Relaxed structures: Nb3Si

The amount of Bi in Nb3Si was varied, by putting it in place of one Si atom in cells of 64, 32 and 16 atoms. In each cell the atoms and the lattice relaxed.

Nb3Si (Pm-3n), relaxed in rVV10 (Quantum ESPRESSO):
{"group": "Pm-3n", "cell": {"a": 5.138}, "sites": [["Nb", "6c", 0, 0.5, 0.25], ["Si", "2a", 0, 0, 0]]}

Nb3Si (Pm-3n), relaxed in r2SCAN+rVV10 (VASP):
{"group": "Pm-3n", "cell": {"a": 5.116}, "sites": [["Nb", "6c", 0, 0.5, 0.25], ["Si", "2a", 0, 0, 0]]}

Bi substituting for Si in Nb3Si (Pm-3n), 6.25% Bi, relaxed in r2SCAN (our DFT code):
{"group": "Pm-3", "cell": {"a": 10.232}, "sites": [["Bi", "1a", 0, 0, 0], ["Nb", "12j", 0, 0.2499, 0.3744], ["Nb", "12j", 0, 0.2601, 0.1294], ["Nb", "12k", 0.1246, 0.5, 0.2514], ["Nb", "12k", 0.251, 0.3767, 0.5], ["Si", "1b", 0.5, 0.5, 0.5], ["Si", "3c", 0, 0.5, 0.5], ["Si", "3d", 0, 0, 0.5], ["Si", "8i", 0.2502, 0.2502, 0.2502]]}

Bi substituting for Si in Nb3Si (Pm-3n), 6.25% Bi, relaxed in PBEsol (GPAW):
{"group": "Pm-3", "cell": {"a": 10.147}, "sites": [["Bi", "1a", 0, 0, 0], ["Nb", "12j", 0, 0.2498, 0.3746], ["Nb", "12j", 0, 0.26, 0.1289], ["Nb", "12k", 0.1249, 0.5, 0.2511], ["Nb", "12k", 0.2508, 0.3763, 0.5], ["Si", "1b", 0.5, 0.5, 0.5], ["Si", "3c", 0, 0.5, 0.5], ["Si", "3d", 0, 0, 0.5], ["Si", "8i", 0.2502, 0.2502, 0.2502]]}

Bi substituting for Si in Nb3Si (Pm-3n), 6.25% Bi, relaxed in HISS (our DFT code):
{"group": "Pm-3", "cell": {"a": 10.184}, "sites": [["Bi", "1a", 0, 0, 0], ["Nb", "12j", 0, 0.25, 0.3743], ["Nb", "12j", 0, 0.2607, 0.129], ["Nb", "12k", 0.1225, 0.5, 0.253], ["Nb", "12k", 0.2515, 0.3788, 0.5], ["Si", "1b", 0.5, 0.5, 0.5], ["Si", "3c", 0, 0.5, 0.5], ["Si", "3d", 0, 0, 0.5], ["Si", "8i", 0.2494, 0.2494, 0.2494]]}

Bi substituting for Si in Nb3Si (Pm-3n), 6.25% Bi, relaxed in HSE06 (our DFT code):
{"group": "Pm-3", "cell": {"a": 10.195}, "sites": [["Bi", "1a", 0, 0, 0], ["Nb", "12j", 0, 0.2497, 0.3737], ["Nb", "12j", 0, 0.2605, 0.1296], ["Nb", "12k", 0.1233, 0.5, 0.2526], ["Nb", "12k", 0.2512, 0.3779, 0.5], ["Si", "1b", 0.5, 0.5, 0.5], ["Si", "3c", 0, 0.5, 0.5], ["Si", "3d", 0, 0, 0.5], ["Si", "8i", 0.25, 0.25, 0.25]]}

Bi substituting for Si in Nb3Si (Pm-3n), 12.5% Bi, relaxed in r2SCAN (our DFT code):
{"group": "Im-3", "cell": {"a": 10.27}, "sites": [["Bi", "2a", 0, 0, 0], ["Nb", "24g", 0, 0.1276, 0.2598], ["Nb", "24g", 0, 0.3747, 0.2491], ["Si", "6b", 0, 0, 0.5], ["Si", "8c", 0.25, 0.25, 0.25]]}

Bi substituting for Si in Nb3Si (Pm-3n), 12.5% Bi, relaxed in PBEsol (GPAW):
{"group": "Im-3", "cell": {"a": 10.184}, "sites": [["Bi", "2a", 0, 0, 0], ["Nb", "24g", 0, 0.1272, 0.2596], ["Nb", "24g", 0, 0.3748, 0.2492], ["Si", "6b", 0, 0, 0.5], ["Si", "8c", 0.25, 0.25, 0.25]]}

Bi substituting for Si in Nb3Si (Pm-3n), 12.5% Bi, relaxed in HISS (our DFT code):
{"group": "Im-3", "cell": {"a": 10.222}, "sites": [["Bi", "2a", 0, 0, 0], ["Nb", "24g", 0, 0.1281, 0.2598], ["Nb", "24g", 0, 0.3751, 0.2486], ["Si", "6b", 0, 0, 0.5], ["Si", "8c", 0.25, 0.25, 0.25]]}

Bi substituting for Si in Nb3Si (Pm-3n), 12.5% Bi, relaxed in HSE06 (our DFT code):
{"group": "Im-3", "cell": {"a": 10.232}, "sites": [["Bi", "2a", 0, 0, 0], ["Nb", "24g", 0, 0.1281, 0.2598], ["Nb", "24g", 0, 0.3746, 0.2488], ["Si", "6b", 0, 0, 0.5], ["Si", "8c", 0.25, 0.25, 0.25]]}

Bi substituting for Si in Nb3Si (Pm-3n), 25% Bi, relaxed in r2SCAN (our DFT code):
{"group": "Fm-3", "cell": {"a": 10.342}, "sites": [["Bi", "4a", 0, 0, 0], ["Nb", "48h", 0, 0.1267, 0.2595], ["Si", "4b", 0, 0, 0.5], ["Si", "8c", 0.25, 0.25, 0.25]]}

Bi substituting for Si in Nb3Si (Pm-3n), 25% Bi, relaxed in PBEsol (GPAW):
{"group": "Fm-3", "cell": {"a": 10.252}, "sites": [["Bi", "4a", 0, 0, 0], ["Nb", "48h", 0, 0.1268, 0.2592], ["Si", "4b", 0, 0, 0.5], ["Si", "8c", 0.25, 0.25, 0.25]]}

Bi substituting for Si in Nb3Si (Pm-3n), 25% Bi, relaxed in rVV10 (Quantum ESPRESSO):
{"group": "Fm-3", "cell": {"a": 10.425}, "sites": [["Bi", "4a", 0, 0, 0], ["Nb", "48h", 0, 0.1267, 0.2597], ["Si", "4b", 0, 0, 0.5], ["Si", "8c", 0.25, 0.25, 0.25]]}

Bi substituting for Si in Nb3Si (Pm-3n), 25% Bi, relaxed in r2SCAN+rVV10 (VASP):
{"group": "Fm-3", "cell": {"a": 10.375}, "sites": [["Bi", "4a", 0, 0, 0], ["Nb", "48h", 0, 0.1262, 0.2596], ["Si", "4b", 0, 0, 0.5], ["Si", "8c", 0.25, 0.25, 0.25]]}

Bi substituting for Si in Nb3Si (Pm-3n), 25% Bi, relaxed in HISS (our DFT code):
{"group": "Fm-3", "cell": {"a": 10.297}, "sites": [["Bi", "4a", 0, 0, 0], ["Nb", "48h", 0, 0.1253, 0.2598], ["Si", "4b", 0, 0, 0.5], ["Si", "8c", 0.25, 0.25, 0.25]]}

Bi substituting for Si in Nb3Si (Pm-3n), 25% Bi, relaxed in HSE06 (our DFT code):
{"group": "Fm-3", "cell": {"a": 10.305}, "sites": [["Bi", "4a", 0, 0, 0], ["Nb", "48h", 0, 0.1261, 0.2598], ["Si", "4b", 0, 0, 0.5], ["Si", "8c", 0.25, 0.25, 0.25]]}
